Relaxed structures: MoAu5

In MoAu5, a fraction x of the Mo atoms was replaced by Re. Every composition used one cell of 12 atoms with 2 of these sites, and the atoms and the lattice relaxed.

MoAu5 (Amm2), spin-polarized, relaxed in r2SCAN:
{"group": "Amm2", "cell": {"a": 4.866, "b": 8.566, "c": 4.954}, "sites": [["Au", "2b", 0.5, 0, 0.3219], ["Au", "4d", 0, 0.1666, 0.5003], ["Au", "4e", 0.5, 0.1611, 0.8386], ["Mo", "2a", 0, 0, 0.0003]]}

MoAu5 (Amm2), spin-polarized, relaxed in PBEsol:
{"group": "Amm2", "cell": {"a": 4.796, "b": 8.506, "c": 4.911}, "sites": [["Au", "2b", 0.5, 0, 0.3223], ["Au", "4d", 0, 0.1667, 0.5], ["Au", "4e", 0.5, 0.1611, 0.8389], ["Mo", "2a", 0, 0, 0.9999]]}

ReMoAu10 (Imm2), spin-polarized, relaxed in PBEsol:
{"group": "Imm2", "cell": {"a": 8.503, "b": 9.537, "c": 4.917}, "sites": [["Au", "4c", 0.1659, 0, 0.5007], ["Au", "4c", 0.1674, 0.5, 0.4986], ["Au", "4d", 0, 0.2499, 0.6786], ["Au", "8e", 0.1608, 0.249, 0.1612], ["Mo", "2b", 0, 0.5, 0.9994], ["Re", "2a", 0, 0, 0]]}

ReMoAu10 (Imm2), spin-polarized, relaxed in HSE06 (doubtful):
{"group": "Imm2", "cell": {"a": 8.662, "b": 9.679, "c": 4.986}, "sites": [["Au", "4c", 0.1648, 0, 0.5016], ["Au", "4c", 0.168, 0.5, 0.5004], ["Au", "4d", 0, 0.2505, 0.6738], ["Au", "8e", 0.1627, 0.2483, 0.1616], ["Mo", "2b", 0, 0.5, 0.0027], ["Re", "2a", 0, 0, 0.9996]]}

ReAu5 (Amm2), spin-polarized, relaxed in r2SCAN:
{"group": "Amm2", "cell": {"a": 4.845, "b": 8.57, "c": 4.949}, "sites": [["Au", "2b", 0.5, 0, 0.3215], ["Au", "4d", 0, 0.1668, 0.5002], ["Au", "4e", 0.5, 0.1608, 0.8389], ["Re", "2a", 0, 0, 0.0004]]}

ReAu5 (Amm2), spin-polarized, relaxed in PBEsol:
{"group": "Amm2", "cell": {"a": 4.742, "b": 8.512, "c": 4.916}, "sites": [["Au", "2b", 0.5, 0, 0.3209], ["Au", "4d", 0, 0.1667, 0.5001], ["Au", "4e", 0.5, 0.1605, 0.8394], ["Re", "2a", 0, 0, 0.0002]]}
